Computed properties of CuZr2As3 (P-4m2)

CuZr2As3 was derived from CuHf2Sb3 (P-4m2) by replacing Sb by As, then replacing Hf by Zr.

The DFT code relaxed the cell in r2SCAN, with the DFT code's soft PAW datasets, plane waves to 500 eV, Gaussian smearing of 0.1 eV. A copy was also relaxed with the hybrid HSE06, PBEsol and the machine-learned potential PET-OMat-S.

Computing times, on virtual CPUs of a shared AMD EPYC server
Method | k-points | One run
r2SCAN | 10×10×5 | 56 s on 1 CPU
PBEsol | 10×10×5 | 38 s on 1 CPU
r2SCAN+SOC | 10×10×5 | 71 s on 2 CPUs
HSE06 | 8×8×4 | 57 s on 4 CPUs
PET-OMat-S | n/a | under 1 s on 1 CPU
One run is the wall time to compute the 6-atom cell from scratch, at fixed geometry with those k-points, plus any analysis of its bands, orbitals and charges, which differs between methods.

HSE06 tends to make a metal's bands too wide and its moments too large, so a GGA is often nearer to measurement. The density of states is a broadened average over interpolated bands, and can be 20% or more from the value at the Fermi level itself.

The crystal is tetragonal (P-4m2). Its primitive cell in POSCAR format:
CuZr2As3
1.0
3.7022 0 0
0 3.7022 0
0 0 8.0754
Cu As Zr
1 3 2
Direct
0 0 0
0.5 0.5 0
0 0.5 0.6297
0.5 0 0.3703
0 0.5 0.2732
0.5 0 0.7268

At 0 K, r2SCAN finds no imaginary vibration at the zone centre.

Property | r2SCAN | HSE06 | PBEsol | PET-OMat-S
Formation energy (eV/atom) | −0.824 | −0.842 | −0.765 | −0.696
Volume per atom (Å³) | 18.45 | 18.33 | 17.86 | 18.68
Bulk modulus (GPa) | n/a | 120 | 125 | 106
Density of states at E_F (states/eV per atom) | 0.33 | 0.24 | 0.41 | n/a
Shear modulus (GPa) | n/a | 50 | 52 | 31
Debye temperature from elasticity (K) | n/a | 335 | 341 | 266
Highest phonon at Γ (cm⁻¹) | 250 | 258 | 256 | 227

It has no band gap in r2SCAN, and the states at the Fermi level are mainly Zr d and As p. It has none in HSE06 either.